Computed properties of Al5Ga3P4As4 (Cm)

Al5Ga3P4As4 was built from Ga2PAs (P21/m; itself made from GaP by substitution) by replacing 62.5% of the Ga by Al in an ordered pattern.

How was it computed?
Structure relaxed by HSE06 in our DFT code. Relaxed separately: r2SCAN (our DFT code).

Computing times, on virtual CPUs of a shared AMD EPYC server
Method | k-points | One run
HSE06 (our DFT code) | 4×4×4 | 2.3 min on 4 CPUs
HSE06 (VASP) | 2×2×2 | not given
r2SCAN (our DFT code) | 4×4×4 | 2.2 min on 1 CPU
r2SCAN+D4 (our DFT code) | 4×4×4 | 74 s on 1 CPU
MS-B86bl (VASP) | 4×4×4 | not given
HSEsol (our DFT code) | 2×2×2 | 83 s on 1 CPU
One run is the wall time to compute the 16-atom cell from scratch, at fixed geometry with those k-points, plus any analysis of its bands, orbitals and charges, which differs between methods. Semilocal runs correct the energies, forces and stresses of HSE06 (VASP) and HSEsol (our DFT code) for a coarse k-mesh, and a single run's time leaves them out.

The formation energy's elemental references include orthorhombic P.

Where are the atoms?
data_Al5Ga3P4As4
_symmetry_space_group_name_H-M 'Cm'
_symmetry_Int_Tables_number 8
_cell_length_a 13.653
_cell_length_b 7.879
_cell_length_c 8.023
_cell_angle_alpha 90
_cell_angle_beta 124.59
_cell_angle_gamma 90
loop_
_atom_site_label
_atom_site_fract_x
_atom_site_fract_y
_atom_site_fract_z
P1 0.4422 0.2506 0.8251
P2 0.8083 0 0.1747
P3 0.3079 0 0.1763
Al1 0.4293 0.2498 0.3015
Ga1 0.0571 0.2502 0.685
Al2 0.6904 0 0.307
Ga2 0.1938 0 0.3183
Al3 0.8208 0 0.6982
Al4 0.3217 0 0.7018
As1 0.0596 0.2493 0.1777
As2 0.1902 0 0.8233
As3 0.6905 0 0.8218

What is known of its stability?
At 0 K, PBEsol in our DFT code finds no imaginary vibration at the zone centre. Its HSE06 energy of mixing from Ga2PAs and Al2PAs in the P21/m structure is −8 meV/atom.

What does the calculation predict?
Band gap (eV): HSE06 gives 1.09, r2SCAN gives 0.71
Formation energy (eV/atom): HSE06 gives −0.359, r2SCAN gives −0.359
Volume per atom (Å³): HSE06 gives 22.20, r2SCAN gives 22.14

In HSE06 the gap is direct in this ordered cell; the valence edge is mainly As p and P p. PBEsol in our DFT code disagrees on the band gap, giving 0.38 eV. LDA in the program GPAW disagrees on the band gap, giving 0.39 eV.